Relaxed structures: Ta5VCN5

One point defect at a time was put into Ta5VCN5: C vacancy; C-on-N antisite (site 1 of 5). The perfect cell has 48 atoms. Its lattice was held, and the atoms relaxed.

Ta5VCN5 (P3m1), relaxed in PBEsol:
{"group": "P3m1", "cell": {"a": 2.916, "c": 16.936}, "sites": [["C", "1a", 0, 0, 0.4985], ["N", "1a", 0, 0, 0.0067], ["N", "1a", 0, 0, 0.1596], ["N", "1a", 0, 0, 0.3272], ["N", "1a", 0, 0, 0.67], ["N", "1a", 0, 0, 0.8379], ["Ta", "1b", "1/3", "2/3", 0.244], ["Ta", "1b", "1/3", "2/3", 0.4147], ["Ta", "1b", "1/3", "2/3", 0.5824], ["Ta", "1b", "1/3", "2/3", 0.7529], ["Ta", "1b", "1/3", "2/3", 0.9228], ["V", "1b", "1/3", "2/3", 0.0834]]}

A neutral C vacancy in Ta5VCN5 (P3m1), 48-atom cell, relaxed in r2SCAN:
{"group": "P3m1", "cell": {"a": 5.861, "c": 17.014}, "sites": [["C", "3d", 0.3354, 0.1677, 0.5014], ["N", "1b", "1/3", "2/3", 0.1617], ["N", "1b", "1/3", "2/3", 0.3296], ["N", "1b", "1/3", "2/3", 0.6733], ["N", "1b", "1/3", "2/3", 0.8405], ["N", "1b", "1/3", "2/3", 0.9936], ["N", "3d", 0.3334, 0.1667, 0.9936], ["N", "3d", 0.3334, 0.1667, 0.1619], ["N", "3d", 0.3334, 0.1667, 0.8402], ["N", "3d", 0.3348, 0.1674, 0.3301], ["N", "3d", 0.3349, 0.1674, 0.6727], ["Ta", "1a", 0, 0, 0.0772], ["Ta", "1a", 0, 0, 0.2464], ["Ta", "1a", 0, 0, 0.4177], ["Ta", "1a", 0, 0, 0.5853], ["Ta", "1a", 0, 0, 0.7568], ["Ta", "3d", 0.0006, 0.5003, 0.7565], ["Ta", "3d", 0.0006, 0.5003, 0.2466], ["Ta", "3d", 0.5, 0, 0.0771], ["Ta", "3d", 0.5016, 0.0033, 0.5869], ["Ta", "3d", 0.5016, 0.0033, 0.416], ["V", "1a", 0, 0, 0.9167], ["V", "3d", 0.5, 0, 0.9168]]}

A neutral C vacancy in Ta5VCN5 (P3m1), 48-atom cell, relaxed in PBEsol:
{"group": "P3m1", "cell": {"a": 5.832, "c": 16.936}, "sites": [["C", "3d", 0.0022, 0.5011, 0.5015], ["N", "1a", 0, 0, 0.1617], ["N", "1a", 0, 0, 0.3299], ["N", "1a", 0, 0, 0.673], ["N", "1a", 0, 0, 0.8407], ["N", "1a", 0, 0, 0.9933], ["N", "3d", 0, 0.5, 0.1619], ["N", "3d", 0.0001, 0.5001, 0.8404], ["N", "3d", 0.0017, 0.5008, 0.3303], ["N", "3d", 0.0017, 0.5009, 0.6726], ["N", "3d", 0.5, 0, 0.9933], ["Ta", "1c", "2/3", "1/3", 0.0771], ["Ta", "1c", "2/3", "1/3", 0.2463], ["Ta", "1c", "2/3", "1/3", 0.4174], ["Ta", "1c", "2/3", "1/3", 0.5856], ["Ta", "1c", "2/3", "1/3", 0.7568], ["Ta", "3d", 0.1664, 0.3327, 0.2466], ["Ta", "3d", 0.1664, 0.3327, 0.7565], ["Ta", "3d", 0.1667, 0.3333, 0.077], ["Ta", "3d", 0.168, 0.336, 0.587], ["Ta", "3d", 0.168, 0.336, 0.416], ["V", "1c", "2/3", "1/3", 0.9168], ["V", "3d", 0.1667, 0.3334, 0.9168]]}

A neutral C-on-N antisite (site 1 of 5) in Ta5VCN5 (P3m1), 48-atom cell, relaxed in r2SCAN:
{"group": "P3m1", "cell": {"a": 5.861, "c": 17.014}, "sites": [["C", "1a", 0, 0, 0.5015], ["C", "1a", 0, 0, 0.9921], ["C", "3d", 0.5, 0, 0.5015], ["N", "1a", 0, 0, 0.1628], ["N", "1a", 0, 0, 0.3302], ["N", "1a", 0, 0, 0.6726], ["N", "1a", 0, 0, 0.8392], ["N", "3d", 0, 0.5, 0.3301], ["N", "3d", 0, 0.5, 0.6727], ["N", "3d", 0.001, 0.5005, 0.9936], ["N", "3d", 0.5007, 0.0014, 0.8395], ["N", "3d", 0.5007, 0.0015, 0.1627], ["Ta", "1c", "2/3", "1/3", 0.0773], ["Ta", "1c", "2/3", "1/3", 0.2473], ["Ta", "1c", "2/3", "1/3", 0.418], ["Ta", "1c", "2/3", "1/3", 0.5851], ["Ta", "1c", "2/3", "1/3", 0.756], ["Ta", "3d", 0.1664, 0.3328, 0.0771], ["Ta", "3d", 0.1666, 0.3333, 0.756], ["Ta", "3d", 0.1666, 0.3333, 0.2472], ["Ta", "3d", 0.1667, 0.3333, 0.418], ["Ta", "3d", 0.1667, 0.3333, 0.5851], ["V", "1c", "2/3", "1/3", 0.9165], ["V", "3d", 0.1664, 0.3327, 0.9169]]}

A neutral C-on-N antisite (site 1 of 5) in Ta5VCN5 (P3m1), 48-atom cell, relaxed in PBEsol:
{"group": "P3m1", "cell": {"a": 5.832, "c": 16.936}, "sites": [["C", "1a", 0, 0, 0.5015], ["C", "1a", 0, 0, 0.9921], ["C", "3d", 0.5, 0, 0.5015], ["N", "1a", 0, 0, 0.1626], ["N", "1a", 0, 0, 0.3301], ["N", "1a", 0, 0, 0.6727], ["N", "1a", 0, 0, 0.8396], ["N", "3d", 0.0001, 0.5, 0.6728], ["N", "3d", 0.0001, 0.5, 0.3301], ["N", "3d", 0.0007, 0.5004, 0.9934], ["N", "3d", 0.5007, 0.0013, 0.8399], ["N", "3d", 0.5007, 0.0015, 0.1626], ["Ta", "1c", "2/3", "1/3", 0.0772], ["Ta", "1c", "2/3", "1/3", 0.2472], ["Ta", "1c", "2/3", "1/3", 0.4177], ["Ta", "1c", "2/3", "1/3", 0.5854], ["Ta", "1c", "2/3", "1/3", 0.7561], ["Ta", "3d", 0.1665, 0.3329, 0.0771], ["Ta", "3d", 0.1666, 0.3332, 0.7561], ["Ta", "3d", 0.1666, 0.3333, 0.2471], ["Ta", "3d", 0.1667, 0.3333, 0.4177], ["Ta", "3d", 0.1667, 0.3333, 0.5854], ["V", "1c", "2/3", "1/3", 0.9166], ["V", "3d", 0.1666, 0.3333, 0.9168]]}
